Relaxed structures: Ba5Zn4Ga

Films of Ba5Zn4Ga with (110) faces were cut to different thicknesses. Each has the bulk's composition, and bare surfaces. The in-plane lattice was held at the bulk's, and all atoms relaxed.

The (110) surface of Ba5Zn4Ga (P4/mmm), 5.6 Å film, relaxed in r2SCAN:
20
Lattice="20.4278 0 0 0 5.7639 0 0 0 15.8206" pbc="T T F"
Ba 8.215 2.882 6.288
Ba 12.212 2.882 6.288
Ba 0 2.882 6.391
Ba 4.091 2.882 6.423
Ba 16.337 2.882 6.423
Zn 2.02 0 6.888
Zn 6.182 0 6.939
Ga 10.214 0 6.883
Zn 14.246 0 6.939
Zn 18.408 0 6.888
Zn 2.02 2.882 8.932
Zn 6.182 2.882 8.882
Ga 10.214 2.882 8.938
Zn 14.246 2.882 8.882
Zn 18.408 2.882 8.932
Ba 0 0 9.429
Ba 4.091 0 9.398
Ba 16.337 0 9.398
Ba 8.215 0 9.533
Ba 12.212 0 9.533

The (110) surface of Ba5Zn4Ga (P4/mmm), 5.6 Å film, relaxed in PBEsol:
20
Lattice="19.9648 0 0 0 5.6411 0 0 0 15.8206" pbc="T T F"
Ba 8.049 2.821 6.247
Ba 11.915 2.821 6.247
Ba 0 2.821 6.335
Ba 4.031 2.821 6.433
Ba 15.934 2.821 6.433
Ga 9.982 0 6.933
Zn 1.942 0 6.953
Zn 6.13 0 6.973
Zn 13.835 0 6.973
Zn 18.023 0 6.953
Zn 6.13 2.821 8.848
Zn 13.835 2.821 8.848
Zn 1.942 2.821 8.868
Ga 9.982 2.821 8.888
Zn 18.023 2.821 8.868
Ba 4.031 0 9.387
Ba 15.934 0 9.387
Ba 0 0 9.486
Ba 8.049 0 9.573
Ba 11.915 0 9.573

The (110) surface of Ba5Zn4Ga (P4/mmm), 8.5 Å film, relaxed in r2SCAN:
30
Lattice="20.4278 0 0 0 5.7639 0 0 0 18.6411" pbc="T T F"
Ba 0 2.882 6.426
Ba 4.09 2.882 6.42
Ba 16.338 2.882 6.42
Ba 8.237 2.882 6.456
Ba 12.191 2.882 6.456
Ga 10.214 0 6.641
Zn 2.031 0 6.695
Zn 6.144 0 6.685
Zn 14.283 0 6.685
Zn 18.396 0 6.695
Ba 0 0 9.321
Ba 4.094 0 9.321
Ba 8.173 0 9.321
Ba 12.255 0 9.321
Ba 16.334 0 9.321
Zn 2.03 2.882 9.321
Zn 6.123 2.882 9.321
Ga 10.214 2.882 9.321
Zn 14.305 2.882 9.321
Zn 18.398 2.882 9.321
Zn 2.031 0 11.946
Zn 18.396 0 11.946
Zn 6.144 0 11.956
Ga 10.214 0 12
Zn 14.283 0 11.956
Ba 0 2.882 12.215
Ba 4.09 2.882 12.221
Ba 8.237 2.882 12.185
Ba 12.191 2.882 12.185
Ba 16.338 2.882 12.221

The (110) surface of Ba5Zn4Ga (P4/mmm), 8.5 Å film, relaxed in PBEsol:
30
Lattice="19.9648 0 0 0 5.6411 0 0 0 18.6411" pbc="T T F"
Ba 0 2.821 6.461
Ba 3.997 2.821 6.46
Ba 8.035 2.821 6.503
Ba 11.93 2.821 6.503
Ba 15.968 2.821 6.46
Zn 1.983 0 6.748
Zn 6.003 0 6.726
Ga 9.982 0 6.728
Zn 13.962 0 6.726
Zn 17.982 0 6.748
Ba 0 0 9.321
Ba 3.994 0 9.321
Ba 7.959 0 9.321
Ba 12.006 0 9.321
Ba 15.971 0 9.321
Zn 1.983 2.821 9.321
Zn 5.991 2.821 9.321
Ga 9.982 2.821 9.321
Zn 13.973 2.821 9.321
Zn 17.982 2.821 9.321
Zn 1.983 0 11.893
Zn 6.003 0 11.915
Ga 9.982 0 11.913
Zn 13.962 0 11.915
Zn 17.982 0 11.893
Ba 8.035 2.821 12.138
Ba 11.93 2.821 12.138
Ba 0 2.821 12.18
Ba 3.997 2.821 12.181
Ba 15.968 2.821 12.181
